Relaxed structures: AgAl3

In AgAl3, one Ag atom in 8 was replaced by Cu or Pd. All runs used one cell of 32 atoms, in which the atoms and the lattice relaxed.

AgAl3 (Cmmm), relaxed in r2SCAN (VASP):
{"group": "Cmmm", "cell": {"a": 5.643, "b": 8.106, "c": 2.85}, "sites": [["Ag", "2b", 0, 0.5, 0], ["Al", "2a", 0, 0, 0], ["Al", "4f", 0.25, 0.25, 0.5]]}

Cu substituting for Ag in AgAl3 (Cmmm), 1 in 8, relaxed in r2SCAN (VASP):
{"group": "Fmmm", "cell": {"a": 11.236, "b": 11.358, "c": 16.138}, "sites": [["Ag", "4a", 0, 0, 0], ["Ag", "8d", 0.25, 0, 0.25], ["Ag", "8f", 0.25, 0.25, 0.25], ["Ag", "8h", 0, 0.2454, 0.5], ["Al", "8c", 0, 0.25, 0.25], ["Al", "8e", 0.25, 0.25, 0], ["Al", "8g", 0.2459, 0, 0.5], ["Al", "8i", 0, 0, 0.2505], ["Al", "32p", 0.1228, 0.1228, 0.3773], ["Al", "32p", 0.1255, 0.1253, 0.1249], ["Cu", "4b", 0, 0, 0.5]]}

Cu substituting for Ag in AgAl3 (Cmmm), 1 in 8, relaxed in PBEsol (GPAW):
{"group": "Fmmm", "cell": {"a": 11.226, "b": 11.411, "c": 16.129}, "sites": [["Ag", "4b", 0, 0, 0.5], ["Ag", "8d", 0.25, 0, 0.25], ["Ag", "8f", 0.25, 0.25, 0.25], ["Ag", "8h", 0, 0.2457, 0], ["Al", "8c", 0, 0.25, 0.25], ["Al", "8e", 0.25, 0.25, 0], ["Al", "8g", 0.2461, 0, 0], ["Al", "8i", 0, 0, 0.2496], ["Al", "32p", 0.123, 0.1228, 0.1228], ["Al", "32p", 0.1254, 0.1253, 0.375], ["Cu", "4a", 0, 0, 0]]}

Pd substituting for Ag in AgAl3 (Cmmm), 1 in 8, relaxed in r2SCAN (VASP):
{"group": "Fmmm", "cell": {"a": 11.22, "b": 11.452, "c": 16.071}, "sites": [["Ag", "4a", 0, 0, 0], ["Ag", "8d", 0.25, 0, 0.25], ["Ag", "8f", 0.25, 0.25, 0.25], ["Ag", "8h", 0, 0.2492, 0], ["Al", "8c", 0, 0.25, 0.25], ["Al", "8e", 0.25, 0.25, 0], ["Al", "8g", 0.2456, 0, 0.5], ["Al", "8i", 0, 0, 0.2487], ["Al", "32p", 0.1224, 0.1233, 0.3772], ["Al", "32p", 0.1262, 0.1252, 0.1244], ["Pd", "4b", 0, 0, 0.5]]}

Pd substituting for Ag in AgAl3 (Cmmm), 1 in 8, relaxed in PBEsol (GPAW):
{"group": "Fmmm", "cell": {"a": 11.213, "b": 11.507, "c": 16.048}, "sites": [["Ag", "4a", 0, 0, 0], ["Ag", "8d", 0.25, 0, 0.25], ["Ag", "8f", 0.25, 0.25, 0.25], ["Ag", "8h", 0, 0.2493, 0], ["Al", "8c", 0, 0.25, 0.25], ["Al", "8e", 0.25, 0.25, 0], ["Al", "8g", 0.2458, 0, 0.5], ["Al", "8i", 0, 0, 0.2488], ["Al", "32p", 0.1225, 0.1233, 0.3772], ["Al", "32p", 0.1262, 0.1253, 0.1245], ["Pd", "4b", 0, 0, 0.5]]}
